Monoclinic Cs6B2S5O from first principles

This crystal was built from Tl3BO3 (P63/m) by replacing Tl by Cs, then replacing 83.3% of the O by S in an ordered pattern.

We optimised the atoms and lattice with plane-wave r2SCAN in our DFT code, keeping the symmetry. We then ran the hybrid HSE06 (VASP) on the result. For comparison we relaxed it with PBEsol (our DFT code) and the machine-learned potential MACE-MPA-0.

Computing times, on virtual CPUs of a shared Intel Xeon server
Method | k-points | One run
r2SCAN (our DFT code) | 3×3×7 | 3.5 min on 4 CPUs
PBEsol (our DFT code) | 3×3×7 | 2.9 min on 2 CPUs
r2SCAN+D3(BJ) (our DFT code) | 3×3×7 | 4 min on 2 CPUs
HSE06 (VASP) | 2×2×4 | not given
MACE-MPA-0 | n/a | under 1 s on 1 CPU
One run is the wall time to compute the 14-atom cell from scratch, at fixed geometry with those k-points, plus any analysis of its bands, orbitals and charges, which differs between methods. Semilocal runs correct the energies, forces and stresses of HSE06 (VASP) for a coarse k-mesh, and a single run's time leaves them out.

The formation energy's elemental references include the S8 molecule. The HSE06 k-mesh is coarse, which can put its gap about 0.05 eV off.

The crystal is monoclinic (Pm). Its primitive cell in extended XYZ format, in Å:
14
Lattice="12.8798 -0.3372 0 -6.7325 10.7315 0 0 0 5.0019" pbc="T T T"
B -0.187 7.256 1.25
B 6.252 3.345 3.751
S -1.157 5.635 1.25
S 7.133 4.959 3.751
S 7.22 1.777 3.751
S 1.694 7.064 1.25
S 4.419 3.243 3.751
O -0.791 8.437 1.25
Cs 5.058 0.777 1.25
Cs 1.15 9.25 3.751
Cs 1.146 4.68 3.751
Cs 4.823 5.676 1.25
Cs 8.995 3.336 1.25
Cs -2.724 7.327 3.751

At 0 K, r2SCAN finds a vibration that is very soft or unstable.

Property | r2SCAN | HSE06 | PBEsol | MACE-MPA-0
Band gap (eV) | 2.24 | 2.52 | 1.88 | n/a
Formation energy (eV/atom) | −1.373 | n/a | −1.224 | −1.196
Volume per atom (Å³) | 48.57 | n/a | 46.32 | 49.12
Harmonic-mean electron mass (m_e) | 0.686 | n/a | n/a | n/a
Long-wavelength refractive index | 1.52 | n/a | 1.58 | n/a

In r2SCAN the gap is direct; the valence edge is mainly S p.